Relaxed structures: Fe5B2

In Fe5B2, every Fe atom was replaced by Co or Ni. Each began in the structure of Fe5B2, and the atoms and the lattice relaxed within its symmetry.

Fe5B2 (Cmmm), spin-polarized, relaxed in rVV10:
{"group": "Cmmm", "cell": {"a": 2.913, "b": 16.283, "c": 2.861}, "sites": [["B", "4j", 0, 0.2808, 0.5], ["Fe", "2a", 0, 0, 0], ["Fe", "4i", 0, 0.1794, 0], ["Fe", "4j", 0, 0.4151, 0.5]]}

Co5B2 (Cmmm), spin-polarized, unstable to distortion according to a learned potential, relaxed in rVV10 (doubtful: it relaxed to a cell whose proportions differ from the given one's by over 8%):
{"group": "Cmmm", "cell": {"a": 3.15, "b": 15.41, "c": 2.689}, "sites": [["B", "4j", 0, 0.2841, 0.5], ["Co", "2a", 0, 0, 0], ["Co", "4i", 0, 0.1817, 0], ["Co", "4j", 0, 0.4174, 0.5]]}

Co5B2 (Cmmm), spin-polarized, unstable to distortion according to a learned potential, relaxed in r2SCAN (doubtful):
{"group": "Cmmm", "cell": {"a": 3.039, "b": 15.712, "c": 2.706}, "sites": [["B", "4j", 0, 0.2834, 0.5], ["Co", "2a", 0, 0, 0], ["Co", "4i", 0, 0.1828, 0], ["Co", "4j", 0, 0.4185, 0.5]]}

Ni5B2 (Cmmm), spin-polarized, relaxed in rVV10:
{"group": "Cmmm", "cell": {"a": 3.028, "b": 15.316, "c": 2.861}, "sites": [["B", "4j", 0, 0.2835, 0.5], ["Ni", "2a", 0, 0, 0], ["Ni", "4i", 0, 0.1804, 0], ["Ni", "4j", 0, 0.4154, 0.5]]}

Ni5B2 (Cmmm), spin-polarized, relaxed in r2SCAN (doubtful):
{"group": "Cmmm", "cell": {"a": 3.034, "b": 15.156, "c": 2.766}, "sites": [["B", "4j", 0, 0.2843, 0.5], ["Ni", "2a", 0, 0, 0], ["Ni", "4i", 0, 0.18, 0], ["Ni", "4j", 0, 0.4167, 0.5]]}
